Relaxed structures: AlGaSnI6

A uniaxial stress strained AlGaSnI6 along [1-100]. Positive strain is tensile. Indices refer to the conventional cell of the ordered crystal (R3). The atoms and the rest of the lattice relaxed, so that the only stress is the imposed one.

AlGaSnI6 (R3), relaxed in r2SCAN+D3(BJ) (our DFT code):
{"group": "R3", "cell": {"a": 7.389, "c": 23.405}, "sites": [["Al", "3a", 0, 0, 0.0105], ["Ga", "3a", 0, 0, 0.9064], ["I", "9b", 0.0002, 0.6594, 0.1939], ["I", "9b", 0.0019, 0.3344, 0.7085], ["Sn", "3a", 0, 0, 0.6099]]}

AlGaSnI6 (R3), relaxed in HSE06+D3(BJ) (our DFT code):
{"group": "R3", "cell": {"a": 7.246, "c": 22.76}, "sites": [["Al", "3a", 0, 0, 0.011], ["Ga", "3a", 0, 0, 0.9044], ["I", "9b", 0.0007, 0.6649, 0.859], ["I", "9b", 0.0014, 0.3294, 0.3767], ["Sn", "3a", 0, 0, 0.6114]]}

AlGaSnI6 (R3), relaxed in LDA (SIESTA):
{"group": "R3", "cell": {"a": 7.097, "c": 22.184}, "sites": [["Al", "3a", 0, 0, 0.0113], ["Ga", "3a", 0, 0, 0.9025], ["I", "9b", 0.005, 0.6796, 0.1893], ["I", "9b", 0.0061, 0.347, 0.0466], ["Sn", "3a", 0, 0, 0.6126]]}

AlGaSnI6 (R3), -0.5% uniaxial strain along [1-100], relaxed in r2SCAN+D3(BJ) (our DFT code):
9
Lattice="-2.123 3.7153 -7.8158 4.2436 0.0153 -7.8076 -2.1234 -3.6853 -7.801" pbc="T T T"
Ga -0.007 0.042 -21.234
Sn 0.004 0.027 -14.287
I -2.12 -1.157 -12.352
I 0.037 2.465 -12.352
I 2.078 -1.237 -12.343
I -0.003 -2.459 -8.777
I 2.127 1.249 -8.792
I -2.125 1.263 -8.796
Al -0.002 -0.001 -0.244

AlGaSnI6 (R3), -0.5% uniaxial strain along [1-100], relaxed in rVV10 (our DFT code):
9
Lattice="-2.1263 3.7222 -7.6881 4.2525 0.0143 -7.6811 -2.1263 -3.6936 -7.6743" pbc="T T T"
Ga -0.003 0.04 -20.862
Sn 0.005 0.026 -14.049
I -2.114 -1.25 -12.096
I 2.156 -1.187 -12.091
I -0.043 2.505 -12.102
I 0.006 -2.412 -8.685
I -2.087 1.23 -8.697
I 2.081 1.231 -8.696
Al -0.002 -0.001 -0.286

AlGaSnI6 (R3), -0.5% uniaxial strain along [1-100], relaxed in HSE06+D3(BJ) (our DFT code):
9
Lattice="-2.0805 3.6461 -7.6014 4.1635 0.0167 -7.594 -2.0804 -3.6126 -7.5851" pbc="T T T"
Ga -0.002 0.048 -20.603
Sn 0.007 0.029 -13.927
I -2.067 -1.195 -11.977
I 2.09 -1.17 -11.966
I -0.021 2.444 -11.981
I 0.014 -2.366 -8.57
I -2.052 1.206 -8.587
I 2.044 1.22 -8.589
Al -0.002 -0.001 -0.25

AlGaSnI6 (R3), +0.5% uniaxial strain along [1-100], relaxed in r2SCAN+D3(BJ) (our DFT code):
9
Lattice="-2.1445 3.6741 -7.7891 4.286 -0.0139 -7.7951 -2.1451 -3.703 -7.8031" pbc="T T T"
Ga 0 -0.041 -21.199
Sn -0.007 -0.025 -14.264
I 2.089 -1.277 -12.337
I -2.147 -1.197 -12.329
I 0.054 2.406 -12.323
I -0.015 -2.485 -8.783
I -2.154 1.224 -8.77
I 2.162 1.213 -8.767
Al 0.002 0.001 -0.246

AlGaSnI6 (R3), +0.5% uniaxial strain along [1-100], relaxed in rVV10 (our DFT code):
9
Lattice="-2.1476 3.6811 -7.6584 4.2954 -0.0137 -7.6651 -2.1476 -3.7085 -7.6717" pbc="T T T"
Ga 0.003 -0.038 -20.816
Sn -0.005 -0.025 -14.019
I -2.139 -1.29 -12.072
I 2.171 -1.225 -12.076
I -0.03 2.45 -12.066
I -0.004 -2.434 -8.68
I -2.111 1.192 -8.67
I 2.115 1.195 -8.67
Al 0.002 0.001 -0.288

AlGaSnI6 (R3), +0.5% uniaxial strain along [1-100], relaxed in HSE06+D3(BJ) (our DFT code):
9
Lattice="-2.102 3.6011 -7.5713 4.2048 -0.0158 -7.5792 -2.102 -3.6327 -7.5866" pbc="T T T"
Ga 0.004 -0.044 -20.562
Sn -0.005 -0.029 -13.898
I 2.104 -1.214 -11.959
I -2.094 -1.241 -11.95
I -0.008 2.381 -11.948
I 0.003 -2.395 -8.577
I -2.078 1.163 -8.559
I 2.074 1.177 -8.56
Al 0.002 0.001 -0.252

AlGaSnI6 (R3), +1% uniaxial strain along [1-100], relaxed in r2SCAN+D3(BJ) (our DFT code):
9
Lattice="-2.1543 3.6577 -7.7811 4.3083 -0.0254 -7.7933 -2.1548 -3.7093 -7.806" pbc="T T T"
Ga 0.006 -0.074 -21.193
Sn -0.009 -0.046 -14.259
I 2.093 -1.295 -12.337
I -2.157 -1.212 -12.328
I 0.065 2.382 -12.316
I -0.018 -2.495 -8.784
I -2.168 1.21 -8.765
I 2.181 1.2 -8.761
Al 0.004 0.002 -0.247

AlGaSnI6 (R3), +1% uniaxial strain along [1-100], relaxed in rVV10 (our DFT code):
9
Lattice="-2.1594 3.6554 -7.6418 4.3157 -0.0315 -7.6558 -2.1593 -3.7181 -7.6716" pbc="T T T"
Ga 0.004 -0.087 -20.791
Sn -0.013 -0.055 -14.004
I -2.154 -1.315 -12.057
I 2.177 -1.247 -12.072
I -0.026 2.415 -12.047
I -0.01 -2.449 -8.682
I -2.125 1.166 -8.653
I 2.131 1.171 -8.654
Al 0.004 0.001 -0.289

AlGaSnI6 (R3), +1% uniaxial strain along [1-100], relaxed in HSE06+D3(BJ) (our DFT code):
9
Lattice="-2.1142 3.5791 -7.5568 4.2239 -0.031 -7.5705 -2.1143 -3.6413 -7.5867" pbc="T T T"
Ga 0.002 -0.088 -20.54
Sn -0.013 -0.055 -13.885
I 2.108 -1.235 -11.954
I -2.109 -1.264 -11.939
I -0.004 2.351 -11.93
I -0.003 -2.407 -8.575
I -2.093 1.143 -8.548
I 2.089 1.158 -8.545
Al 0.004 0.002 -0.253

AlGaSnI6 (R3), +1% uniaxial strain along [1-100], relaxed in LDA (SIESTA):
9
Lattice="-2.073 3.5031 -7.3603 4.134 -0.0321 -7.3722 -2.0732 -3.5676 -7.3911" pbc="T T T"
Ga -0.006 -0.09 -19.964
Sn -0.018 -0.057 -13.554
I -2.051 -1.303 -11.561
I 2.109 -1.161 -11.577
I -0.075 2.315 -11.55
I 0.035 -2.323 -8.424
I -2.038 1.065 -8.397
I 1.989 1.144 -8.39
Al 0.004 0.001 -0.253

AlGaSnI6 (R3), +1% uniaxial strain along [1-100], other dimensions held, relaxed in r2SCAN+D3(BJ) (our DFT code):
9
Lattice="-2.1543 3.6944 -7.8018 4.3085 0 -7.8018 -2.1543 -3.6944 -7.8018" pbc="T T T"
Ga 0.004 0.002 -21.217
Sn -0.006 0.001 -14.273
I 2.088 -1.254 -12.343
I -2.157 -1.161 -12.343
I 0.068 2.435 -12.34
I -0.017 -2.486 -8.779
I -2.169 1.238 -8.775
I 2.187 1.226 -8.779
Al 0.003 -0.003 -0.247

AlGaSnI6 (R3), +1% uniaxial strain along [1-100], other dimensions held, relaxed in rVV10 (our DFT code):
9
Lattice="-2.1583 3.7014 -7.6731 4.3167 0 -7.6731 -2.1583 -3.7014 -7.6731" pbc="T T T"
Ga 0.002 0 -20.84
Sn -0.006 0.001 -14.032
I -2.151 -1.261 -12.093
I 2.171 -1.203 -12.088
I -0.018 2.478 -12.082
I -0.009 -2.431 -8.676
I -2.128 1.208 -8.682
I 2.138 1.209 -8.68
Al 0.002 -0.002 -0.289

AlGaSnI6 (R3), +1% uniaxial strain along [1-100], other dimensions held, relaxed in HSE06+D3(BJ) (our DFT code):
9
Lattice="-2.1127 3.6231 -7.587 4.2254 0 -7.587 -2.1127 -3.6231 -7.587" pbc="T T T"
Ga 0.003 0 -20.585
Sn -0.005 0.002 -13.913
I -2.105 -1.207 -11.972
I 2.103 -1.189 -11.97
I 0.003 2.413 -11.963
I -0.003 -2.389 -8.568
I -2.094 1.181 -8.573
I 2.095 1.192 -8.571
Al 0.002 -0.002 -0.252
